PrPtPdIn (P63mc)

This crystal was built from LaPtPdIn (P63mc) by replacing La by Pr.

Structure relaxed by PBEsol in the program VASP. Also run on that structure: MS-PBEl (VASP) and all-electron LDA (FLEUR). Relaxed separately: the machine-learned potential MACE-MPA-0.

Computing times, on virtual CPUs of a shared Intel Xeon server
Method | k-points | One run
PBEsol (VASP) | 9×9×4 | not given
LDA (FLEUR) | 9×9×4 | 25 min on 8 CPUs
MS-PBEl (VASP) | 9×9×4 | not given
MACE-MPA-0 | n/a | under 1 s on 1 CPU
One run is the wall time to compute the 8-atom cell from scratch, at fixed geometry with those k-points, plus any analysis of its bands, orbitals and charges, which differs between methods.

PBEsol: Without U the 4f levels lie too near the Fermi level. MS-PBEl: Without U the 4f levels lie too near the Fermi level. LDA: The open 4f shell is treated as ordinary bands, which puts it at or too near the Fermi level, so gaps aren't realistic. MS-PBEl is a meta-GGA “made simple”, meant for molecules on metals. The density of states is a broadened average over interpolated bands, and can be 20% or more from the value at the Fermi level itself. The spins were started parallel, and another order may lie lower.

The crystal is hexagonal (P63mc). Its primitive cell in POSCAR format:
PrPtPdIn
1.0
4.5826 0 0
-2.2913 3.9686 0
0 0 8.9823
Pd In Pr Pt
2 2 2 2
Direct
0.3333 0.6667 0.3347
0.6667 0.3333 0.8347
0 0 0.2462
0 0 0.7462
0.3333 0.6667 0.9998
0.6667 0.3333 0.4998
0.3333 0.6667 0.6622
0.6667 0.3333 0.1622

At 0 K, MACE-MPA-0 finds no imaginary vibration in a supercell of 32 atoms.

Property | Method and value
Formation energy (eV/atom) | PBEsol gives −0.794, MACE-MPA-0 gives −0.852
Spin moment per atom (μB) | PBEsol gives 0.55, MS-PBEl gives 0.56, LDA gives 0.52
Volume per atom (Å³) | PBEsol gives 20.42, MACE-MPA-0 gives 21.97
Bulk modulus (GPa) | MACE-MPA-0 gives 91
Density of states at E_F (states/eV per atom) | PBEsol gives 2.29, MS-PBEl gives 0.64, LDA gives 3.39

It has no band gap in PBEsol, and the states at the Fermi level are mainly Pr f. The hybrid HSE06 in the program VASP has no result, as it failed a test of convergence.